Computed properties of NiTeSe4 (P-1)

This crystal was built from PtTeSe4 (P-1) by replacing Pt by Ni.

Method
We optimised the atoms and lattice with plane-wave rVV10 in the DFT code, keeping the symmetry. For comparison we relaxed it with r2SCAN+rVV10.

Computing times, on virtual CPUs of a shared Intel Xeon server
Method | k-points | One run
rVV10 | 10×7×6 | 3 min on 2 CPUs
r2SCAN+rVV10 | 10×7×6 | 3.8 min on 2 CPUs
HSE06 | 6×4×3 | 3.8 min on 2 CPUs
HISS+SOC | 6×4×3 | 16 min on 6 CPUs
PBEsol+DMFT (w2dynamics) | 10×6×6 | not given
One run is the wall time to compute the 6-atom cell from scratch, at fixed geometry with those k-points, plus any analysis of its bands, orbitals and charges, which differs between methods. DMFT's k-points and times are for primitive cells, which can have fewer atoms, and one run covers its bands and all the iterations of its loop.

The relaxed crystal lies within 0.1 Å of the higher symmetry C2/m. In a test of crystals so near a higher symmetry, about one in twenty had stopped over 1 meV per atom short of its minimum. The properties listed below are for a state with no moment on Ni. The density of states is a broadened average over interpolated bands, and can be 20% or more from the value at the Fermi level itself. The geometry comes from the rVV10 functional, which tends to make lattice constants too large, by up to about 3%.

Structure
The crystal is triclinic (P-1). Its primitive cell in POSCAR format:
NiTeSe4
1.0
3.7955 -0.056 -0.005
-1.7538 5.679 -0.0808
-0.011 -1.0583 6.6679
Se Te Ni
4 1 1
Direct
0.1346 0.2789 0.3237
0.8654 0.7211 0.6763
0.382 0.756 0.0913
0.618 0.244 0.9087
0.5 0 0.5
0 0 0

Properties
Property | rVV10 | r2SCAN+rVV10
Formation energy (eV/atom) | −0.032 | −0.069
Volume per atom (Å³) | 23.79 | 22.73
Bulk modulus (GPa) | n/a | 40
Density of states at E_F (states/eV per atom) | 0.55 | 0.52
Shear modulus (GPa) | n/a | 13
Highest phonon at Γ (cm⁻¹) | 228 | 255

It has no band gap in rVV10, and the states at the Fermi level are mainly Se p and Ni d. Dynamical mean-field theory (PBEsol+DMFT in w2dynamics; U = 8.5 eV and J = 0.93 eV on Ni d; a static U of 3 eV on Se p and 2 eV on Te p) describes the paramagnet at 600 K. Such results depend on U and J, and some true Mott insulators stay metals. The paramagnet is a Fermi liquid. It has a mass enhancement of 1.2 and no large unscreened d moment.

Stability
At 0 K, rVV10 finds no imaginary vibration at the zone centre.